Relaxed structures: CaCo2As2

Films of CaCo2As2 with (101) faces were cut to different thicknesses. Each has the bulk's composition, and bare surfaces. Indices refer to the conventional cell of the ordered crystal (I4/mmm). The in-plane lattice was held at the bulk's, and all atoms relaxed.

The (101) surface of CaCo2As2 (I4/mmm), 3.7 Å film, spin-polarized, relaxed in PBEsol (GPAW):
5
Lattice="3.9621 0 0 -1.981 5.4223 0 0 0 15.6972" pbc="T T F"
As 1.981 1.245 6.259
Co 0 1.427 7.163
Ca 1.981 3.979 7.849
Co 1.981 1.109 8.534
As 0 1.29 9.438
